Relaxed structures: V6BiSb

Biaxial strain was applied to V6BiSb in the (11-20) plane. Positive strain is tensile. The atoms and the rest of the lattice relaxed, so that the only stress is the imposed one.

V6BiSb (P-6m2), +1% biaxial strain in the (11-20) plane, relaxed in PBE (VASP):
{"group": "Amm2", "cell": {"a": 4.65, "b": 5.616, "c": 9.907}, "sites": [["Bi", "2b", 0.5, 0, 0.6667], ["Sb", "2a", 0, 0, 0.3329], ["V", "2a", 0, 0, 0.8493], ["V", "2b", 0.5, 0, 0.1533], ["V", "4d", 0, 0.214, 0.0712], ["V", "4e", 0.5, 0.2165, 0.9277]]}

V6BiSb (P-6m2), +2% biaxial strain in the (11-20) plane, relaxed in PBE (VASP):
{"group": "Amm2", "cell": {"a": 4.696, "b": 5.582, "c": 10.005}, "sites": [["Bi", "2b", 0.5, 0, 0.6685], ["Sb", "2a", 0, 0, 0.3313], ["V", "2a", 0, 0, 0.851], ["V", "2b", 0.5, 0, 0.1512], ["V", "4d", 0, 0.215, 0.0704], ["V", "4e", 0.5, 0.2174, 0.9286]]}

V6BiSb (P-6m2), +3% biaxial strain in the (11-20) plane, relaxed in PBE (VASP):
{"group": "Amm2", "cell": {"a": 4.742, "b": 5.553, "c": 10.103}, "sites": [["Bi", "2b", 0.5, 0, 0.6702], ["Sb", "2a", 0, 0, 0.3298], ["V", "2a", 0, 0, 0.8531], ["V", "2b", 0.5, 0, 0.1485], ["V", "4d", 0, 0.2159, 0.0697], ["V", "4e", 0.5, 0.2181, 0.9295]]}

V6BiSb (P-6m2), +3% biaxial strain in the (11-20) plane, other dimensions held, relaxed in PBE (VASP):
{"group": "Amm2", "cell": {"a": 4.742, "b": 5.663, "c": 10.103}, "sites": [["Bi", "2b", 0.5, 0, 0.6684], ["Sb", "2a", 0, 0, 0.3314], ["V", "2a", 0, 0, 0.854], ["V", "2b", 0.5, 0, 0.1478], ["V", "4d", 0, 0.2121, 0.0696], ["V", "4e", 0.5, 0.2141, 0.9296]]}
